Relaxed structures: Cd7ZnS8

Biaxial strain was applied to Cd7ZnS8 in the (11-20) plane. Positive strain is tensile. The atoms and the rest of the lattice relaxed, so that the only stress is the imposed one.

Cd7ZnS8 (P3m1), relaxed in PBEsol (GPAW):
{"group": "P3m1", "cell": {"a": 4.07, "c": 26.679}, "sites": [["Cd", "1a", 0, 0, 0.3713], ["Cd", "1a", 0, 0, 0.6253], ["Cd", "1a", 0, 0, 0.8793], ["Cd", "1c", "2/3", "1/3", 0.0065], ["Cd", "1c", "2/3", "1/3", 0.2443], ["Cd", "1c", "2/3", "1/3", 0.4983], ["Cd", "1c", "2/3", "1/3", 0.7523], ["S", "1a", 0, 0, 0.2119], ["S", "1a", 0, 0, 0.4656], ["S", "1a", 0, 0, 0.7196], ["S", "1a", 0, 0, 0.9736], ["S", "1c", "2/3", "1/3", 0.1011], ["S", "1c", "2/3", "1/3", 0.3386], ["S", "1c", "2/3", "1/3", 0.5926], ["S", "1c", "2/3", "1/3", 0.8466], ["Zn", "1a", 0, 0, 0.1248]]}

Cd7ZnS8 (P3m1), relaxed in LDA (CP2K):
{"group": "P3m1", "cell": {"a": 4.052, "c": 26.649}, "sites": [["Cd", "1a", 0, 0, 0.3712], ["Cd", "1a", 0, 0, 0.6255], ["Cd", "1a", 0, 0, 0.8798], ["Cd", "1c", "2/3", "1/3", 0.0071], ["Cd", "1c", "2/3", "1/3", 0.244], ["Cd", "1c", "2/3", "1/3", 0.4983], ["Cd", "1c", "2/3", "1/3", 0.7526], ["S", "1a", 0, 0, 0.2111], ["S", "1a", 0, 0, 0.4653], ["S", "1a", 0, 0, 0.7196], ["S", "1a", 0, 0, 0.9739], ["S", "1c", "2/3", "1/3", 0.1016], ["S", "1c", "2/3", "1/3", 0.3381], ["S", "1c", "2/3", "1/3", 0.5924], ["S", "1c", "2/3", "1/3", 0.8467], ["Zn", "1a", 0, 0, 0.1246]]}

Cd7ZnS8 (P3m1), -0.8% biaxial strain in the (11-20) plane, relaxed in PBEsol (GPAW):
{"group": "Cm", "cell": {"a": 6.994, "b": 4.108, "c": 26.466, "beta": 90.0}, "sites": [["Cd", "2a", 0.1668, 0.5, 0.2441], ["Cd", "2a", 0.1669, 0.5, 0.7521], ["Cd", "2a", 0.1669, 0.5, 0.4981], ["Cd", "2a", 0.167, 0.5, 0.0063], ["Cd", "2a", 0.4998, 0.5, 0.8791], ["Cd", "2a", 0.4998, 0.5, 0.6251], ["Cd", "2a", 0.4999, 0.5, 0.3711], ["S", "2a", 0.0029, 0, 0.2121], ["S", "2a", 0.003, 0, 0.7198], ["S", "2a", 0.003, 0, 0.4658], ["S", "2a", 0.0031, 0, 0.9738], ["S", "2a", 0.1637, 0.5, 0.8468], ["S", "2a", 0.1637, 0.5, 0.5928], ["S", "2a", 0.1638, 0.5, 0.3388], ["S", "2a", 0.1643, 0.5, 0.1014], ["Zn", "2a", 0.4988, 0.5, 0.1245]]}

Cd7ZnS8 (P3m1), -0.8% biaxial strain in the (11-20) plane, relaxed in LDA (CP2K):
{"group": "Cm", "cell": {"a": 6.962, "b": 4.09, "c": 26.437, "beta": 90.0}, "sites": [["Cd", "2a", 0.1668, 0.5, 0.2437], ["Cd", "2a", 0.167, 0.5, 0.0069], ["Cd", "2a", 0.167, 0.5, 0.4981], ["Cd", "2a", 0.167, 0.5, 0.7524], ["Cd", "2a", 0.4997, 0.5, 0.3709], ["Cd", "2a", 0.4998, 0.5, 0.6253], ["Cd", "2a", 0.4998, 0.5, 0.8795], ["S", "2a", 0.0029, 0, 0.2113], ["S", "2a", 0.0031, 0, 0.9741], ["S", "2a", 0.0031, 0, 0.4655], ["S", "2a", 0.0031, 0, 0.7198], ["S", "2a", 0.1637, 0.5, 0.3383], ["S", "2a", 0.1637, 0.5, 0.5927], ["S", "2a", 0.1637, 0.5, 0.847], ["S", "2a", 0.1641, 0.5, 0.1019], ["Zn", "2a", 0.4985, 0.5, 0.1243]]}

Cd7ZnS8 (P3m1), +0.8% biaxial strain in the (11-20) plane, relaxed in PBEsol (GPAW):
{"group": "Cm", "cell": {"a": 7.107, "b": 4.034, "c": 26.893, "beta": 90.0}, "sites": [["Cd", "2a", 0.0001, 0, 0.3744], ["Cd", "2a", 0.0001, 0, 0.6284], ["Cd", "2a", 0.0001, 0, 0.1205], ["Cd", "2a", 0.3332, 0, 0.7555], ["Cd", "2a", 0.3332, 0, 0.2475], ["Cd", "2a", 0.3333, 0, 0.5014], ["Cd", "2a", 0.3335, 0, 0.9933], ["S", "2a", 0.0025, 0, 0.2806], ["S", "2a", 0.0025, 0, 0.7883], ["S", "2a", 0.0026, 0, 0.5346], ["S", "2a", 0.0027, 0, 0.0267], ["S", "2a", 0.3308, 0, 0.4076], ["S", "2a", 0.3308, 0, 0.6616], ["S", "2a", 0.3309, 0, 0.1536], ["S", "2a", 0.3313, 0, 0.8991], ["Zn", "2a", 0.4989, 0.5, 0.875]]}

Cd7ZnS8 (P3m1), +0.8% biaxial strain in the (11-20) plane, relaxed in LDA (CP2K):
{"group": "Cm", "cell": {"a": 7.074, "b": 4.016, "c": 26.863, "beta": 90.0}, "sites": [["Cd", "2a", 0.0001, 0, 0.6286], ["Cd", "2a", 0.0001, 0, 0.3743], ["Cd", "2a", 0.0002, 0, 0.12], ["Cd", "2a", 0.3332, 0, 0.7558], ["Cd", "2a", 0.3334, 0, 0.5015], ["Cd", "2a", 0.3334, 0, 0.2471], ["Cd", "2a", 0.3335, 0, 0.9927], ["S", "2a", 0.0025, 0, 0.7891], ["S", "2a", 0.0027, 0, 0.535], ["S", "2a", 0.0027, 0, 0.2807], ["S", "2a", 0.0027, 0, 0.0264], ["S", "2a", 0.3308, 0, 0.6621], ["S", "2a", 0.3309, 0, 0.4078], ["S", "2a", 0.3309, 0, 0.1535], ["S", "2a", 0.3311, 0, 0.8986], ["Zn", "2a", 0.4986, 0.5, 0.8752]]}

Cd7ZnS8 (P3m1), +1.6% biaxial strain in the (11-20) plane, relaxed in PBEsol (GPAW):
{"group": "Cm", "cell": {"a": 7.163, "b": 4.0, "c": 27.106, "beta": 90.0}, "sites": [["Cd", "2a", 0.0004, 0, 0.6282], ["Cd", "2a", 0.0004, 0, 0.3742], ["Cd", "2a", 0.0005, 0, 0.1203], ["Cd", "2a", 0.3329, 0, 0.7553], ["Cd", "2a", 0.333, 0, 0.2472], ["Cd", "2a", 0.3331, 0, 0.5012], ["Cd", "2a", 0.3335, 0, 0.9931], ["S", "2a", 0.0047, 0, 0.7885], ["S", "2a", 0.0047, 0, 0.2808], ["S", "2a", 0.0048, 0, 0.5348], ["S", "2a", 0.0052, 0, 0.0269], ["S", "2a", 0.3287, 0, 0.6618], ["S", "2a", 0.3287, 0, 0.4078], ["S", "2a", 0.3288, 0, 0.1539], ["S", "2a", 0.3295, 0, 0.8994], ["Zn", "2a", 0.4979, 0.5, 0.8747]]}

Cd7ZnS8 (P3m1), +1.6% biaxial strain in the (11-20) plane, relaxed in LDA (CP2K):
{"group": "Cm", "cell": {"a": 7.13, "b": 3.981, "c": 27.076, "beta": 90.0}, "sites": [["Cd", "2a", 0.0003, 0, 0.6284], ["Cd", "2a", 0.0005, 0, 0.3741], ["Cd", "2a", 0.0006, 0, 0.1198], ["Cd", "2a", 0.3329, 0, 0.7556], ["Cd", "2a", 0.3332, 0, 0.5013], ["Cd", "2a", 0.3333, 0, 0.247], ["Cd", "2a", 0.3335, 0, 0.9925], ["S", "2a", 0.0046, 0, 0.7893], ["S", "2a", 0.0049, 0, 0.5352], ["S", "2a", 0.005, 0, 0.2809], ["S", "2a", 0.0052, 0, 0.0266], ["S", "2a", 0.3285, 0, 0.6623], ["S", "2a", 0.3287, 0, 0.408], ["S", "2a", 0.3289, 0, 0.1537], ["S", "2a", 0.3292, 0, 0.8988], ["Zn", "2a", 0.4974, 0.5, 0.8749]]}

Cd7ZnS8 (P3m1), +1.6% biaxial strain in the (11-20) plane, other dimensions held, relaxed in PBEsol (GPAW):
{"group": "Cm", "cell": {"a": 7.163, "b": 4.07, "c": 27.106, "beta": 90.0}, "sites": [["Cd", "2a", 0.0001, 0, 0.6285], ["Cd", "2a", 0.0002, 0, 0.3745], ["Cd", "2a", 0.0003, 0, 0.1206], ["Cd", "2a", 0.3331, 0, 0.7555], ["Cd", "2a", 0.3332, 0, 0.2476], ["Cd", "2a", 0.3332, 0, 0.5015], ["Cd", "2a", 0.3335, 0, 0.9935], ["S", "2a", 0.0022, 0, 0.7881], ["S", "2a", 0.0022, 0, 0.2806], ["S", "2a", 0.0022, 0, 0.5345], ["S", "2a", 0.0025, 0, 0.0267], ["S", "2a", 0.3311, 0, 0.6615], ["S", "2a", 0.3312, 0, 0.4076], ["S", "2a", 0.3312, 0, 0.1536], ["S", "2a", 0.3316, 0, 0.8992], ["Zn", "2a", 0.4988, 0.5, 0.8747]]}

Cd7ZnS8 (P3m1), +1.6% biaxial strain in the (11-20) plane, other dimensions held, relaxed in LDA (CP2K):
{"group": "Cm", "cell": {"a": 7.13, "b": 4.052, "c": 27.076, "beta": 90.0}, "sites": [["Cd", "2a", 0.0001, 0, 0.6287], ["Cd", "2a", 0.0002, 0, 0.3744], ["Cd", "2a", 0.0003, 0, 0.1202], ["Cd", "2a", 0.3331, 0, 0.7558], ["Cd", "2a", 0.3333, 0, 0.5015], ["Cd", "2a", 0.3334, 0, 0.2473], ["Cd", "2a", 0.3335, 0, 0.9928], ["S", "2a", 0.0021, 0, 0.7889], ["S", "2a", 0.0023, 0, 0.5349], ["S", "2a", 0.0024, 0, 0.2806], ["S", "2a", 0.0025, 0, 0.0264], ["S", "2a", 0.3311, 0, 0.662], ["S", "2a", 0.3312, 0, 0.4078], ["S", "2a", 0.3313, 0, 0.1535], ["S", "2a", 0.3313, 0, 0.8987], ["Zn", "2a", 0.4985, 0.5, 0.8748]]}
